Relaxed structures: Pb4SnTe5

One point defect at a time was put into Pb4SnTe5: Sn-on-Te antisite (next to 5 Pb and 1 Sn); Sn-on-Pb antisite (site 1 of 2); Pb vacancy (site 2 of 2). The perfect cell has 30 atoms. Its lattice was held, and the atoms relaxed.

A neutral Sn-on-Te antisite (next to 5 Pb and 1 Sn) in Pb4SnTe5 (C2/m), 30-atom cell, relaxed in PBEsol (VASP):
30
Lattice="7.521 -6.7996 -0.0012 7.521 6.7996 -0.0012 -5.4714 0 9.6692" pbc="T T T"
Te 7.506 2.267 0.009
Pb 5.369 -4.533 0.9
Pb 5.418 0.06 1.001
Pb 5.418 4.473 1.001
Te 3.413 -2.263 1.989
Te 10.934 -0.004 1.988
Sn 3.438 2.267 2.026
Pb 8.876 -2.346 2.858
Pb 1.355 0.08 2.859
Pb 8.918 2.267 2.966
Te 6.765 -4.533 3.871
Te 6.772 0.018 3.89
Te 6.772 4.515 3.89
Sn 4.828 2.267 4.658
Sn 4.765 -6.774 4.859
Sn 4.765 -2.292 4.859
Te 2.824 -4.533 5.824
Te 2.817 -0.008 5.778
Te 2.817 4.541 5.778
Pb 0.722 -2.226 6.745
Pb 8.243 -0.041 6.743
Pb 0.722 2.267 6.751
Te 6.14 2.267 7.619
Te 6.15 -2.272 7.67
Te -1.371 0.006 7.672
Pb 4.134 0.019 8.696
Pb 4.134 4.514 8.696
Pb 4.109 -4.533 8.923
Te 2.034 -2.268 9.659
Te 9.555 0.002 9.657

A neutral Sn-on-Pb antisite (site 1 of 2) in Pb4SnTe5 (C2/m), 30-atom cell, relaxed in PBEsol (VASP):
30
Lattice="7.521 -6.7996 -0.0012 7.521 6.7996 -0.0012 -5.4714 0 9.6692" pbc="T T T"
Te 7.491 -2.231 0.019
Te 7.491 2.231 0.019
Pb 5.443 -4.534 0.947
Sn 5.442 0 0.949
Pb 5.443 4.534 0.947
Te 3.452 -2.231 1.973
Te 10.944 0 2.006
Te 3.452 2.231 1.973
Pb 8.861 -2.287 2.91
Pb 1.325 0 2.907
Pb 8.861 2.287 2.91
Te 6.776 0 3.837
Te 6.773 -4.535 3.892
Te 6.773 4.535 3.892
Sn 4.789 -2.257 4.824
Sn 4.789 2.257 4.824
Sn -2.734 0 4.86
Te 2.808 -4.526 5.781
Te 2.809 0 5.78
Te 2.808 4.526 5.781
Pb 8.231 0 6.716
Pb 0.711 -2.257 6.751
Pb 0.711 2.257 6.751
Te 6.16 -2.265 7.679
Te -1.362 0 7.741
Te 6.16 2.265 7.679
Pb 4.101 -4.513 8.719
Pb 4.117 0 8.724
Pb 4.101 4.513 8.719
Te 9.571 0 9.656

A neutral Pb vacancy (site 2 of 2) in Pb4SnTe5 (C2/m), 30-atom cell, relaxed in PBEsol (VASP):
29
Lattice="7.521 -6.7996 -0.0012 7.521 6.7996 -0.0012 -5.4714 0 9.6692" pbc="T T T"
Te 7.513 -2.261 0.01
Te 7.513 2.261 0.01
Pb 5.485 -4.592 0.872
Pb 5.485 4.592 0.872
Pb 5.49 0 1.12
Te 3.408 -2.285 2.014
Te 10.94 0 2.017
Te 3.408 2.285 2.014
Pb 1.311 0 2.769
Pb 8.82 -2.221 2.977
Pb 8.82 2.221 2.977
Te 6.722 -4.503 3.884
Te 6.722 4.503 3.884
Te 6.787 0 3.951
Sn 4.73 -2.284 4.865
Sn -2.743 0 4.884
Sn 4.73 2.284 4.865
Te 2.853 -4.476 5.759
Te 2.782 0 5.809
Te 2.853 4.476 5.759
Pb 0.702 -2.292 6.752
Pb 0.702 2.292 6.752
Te 6.15 -2.248 7.629
Te 6.15 2.248 7.629
Te -1.358 0 7.667
Pb 4.179 -4.476 8.678
Pb 4.163 0 8.696
Pb 4.179 4.476 8.678
Te 9.563 0 9.632
